Relaxed structures: TiMoSi4

Films of TiMoSi4 with (110) faces were cut to different thicknesses. Each has the bulk's composition, and bare surfaces. Indices refer to the conventional cell of the ordered crystal (F222). The in-plane lattice was held at the bulk's, and all atoms relaxed.

TiMoSi4 (F222), relaxed in LDA (GPAW):
{"group": "F222", "cell": {"a": 4.628, "b": 8.144, "c": 8.466}, "sites": [["Mo", "4d", 0.25, 0.25, 0.75], ["Si", "8f", 0, 0.154, 0], ["Si", "8i", 0.25, 0.0892, 0.25], ["Ti", "4b", 0, 0, 0.5]]}

The (110) surface of TiMoSi4 (F222), 4.0 Å film, relaxed in LDA (GPAW):
12
Lattice="4.6837 0 0 0 8.4655 0 0 0 16.3059" pbc="T T F"
Si 0.703 2.728 6.999
Si 0.705 7.854 7
Ti 3.164 1.058 7.126
Si 3.048 3.838 7.07
Si 3.049 6.744 7.07
Mo 0.93 5.291 7.453
Mo 0.324 1.058 8.853
Si 2.889 2.511 9.235
Ti 2.774 5.291 9.179
Si 2.89 8.071 9.236
Si 0.55 3.622 9.306
Si 0.551 6.961 9.307

The (110) surface of TiMoSi4 (F222), 6.0 Å film, relaxed in LDA (GPAW):
18
Lattice="4.6837 0 0 0 8.4655 0 0 0 18.3178" pbc="T T F"
Si 0.026 2.272 6.439
Si 2.286 4.105 6.491
Ti 3.679 0.082 7.212
Mo 1.277 6.226 7.404
Si 2.394 2.126 7.837
Si 4.649 4.203 7.786
Si 1.355 0.008 8.405
Si 3.614 6.372 8.401
Mo 0.055 2.06 9.159
Ti 2.397 4.295 9.159
Si 3.44 0.008 9.913
Si 1.181 6.372 9.917
Si 2.4 2.126 10.481
Si 0.146 4.203 10.532
Mo 3.517 6.226 10.914
Ti 1.116 0.082 11.106
Si 2.509 4.105 11.827
Si 0.085 2.272 11.878

The (110) surface of TiMoSi4 (F222), 8.0 Å film, relaxed in LDA (GPAW):
24
Lattice="4.6837 0 0 0 8.4655 0 0 0 20.3296" pbc="T T F"
Si 0.193 2.053 6.553
Si 2.529 4.341 6.585
Ti 3.588 8.453 7.119
Mo 1.249 6.308 7.31
Si 2.462 2.175 7.747
Si 0.061 4.164 7.717
Si 3.6 6.318 8.345
Si 1.298 0.063 8.353
Mo 0.091 2.13 9.218
Ti 2.414 4.222 9.201
Si 3.48 8.457 9.717
Si 1.187 6.342 9.782
Si 2.465 2.109 10.547
Si 0.172 4.225 10.613
Mo 3.56 6.363 11.111
Ti 1.238 8.455 11.129
Si 0.052 2.085 11.984
Si 2.354 4.296 11.977
Si 1.19 6.408 12.582
Si 3.591 8.397 12.613
Mo 2.402 2.075 13.02
Ti 0.064 4.22 13.211
Si 1.122 0.108 13.745
Si 3.459 6.286 13.777
